Relaxed structures: Mg2Zn4Se3Te3

In Mg2Zn4Se3Te3, every Zn atom was replaced by Cd or Hg. Each began in the structure of Mg2Zn4Se3Te3, and the atoms and the lattice relaxed within its symmetry.

Mg2Cd4Se3Te3 (P3m1), held on the lattice of Mg2Zn4Se3Te3, relaxed in PBEsol (GPAW) (doubtful):
{"group": "P3m1", "cell": {"a": 4.197, "c": 20.838}, "sites": [["Cd", "1a", 0, 0, 0.3269], ["Cd", "1a", 0, 0, 0.6663], ["Cd", "1c", "2/3", "1/3", 0.1689], ["Cd", "1c", "2/3", "1/3", 0.5081], ["Mg", "1a", 0, 0, 0.9885], ["Mg", "1c", "2/3", "1/3", 0.8439], ["Se", "1c", "2/3", "1/3", 0.2899], ["Se", "1c", "2/3", "1/3", 0.6291], ["Se", "1c", "2/3", "1/3", 0.9616], ["Te", "1a", 0, 0, 0.116], ["Te", "1a", 0, 0, 0.4557], ["Te", "1a", 0, 0, 0.7951]]}
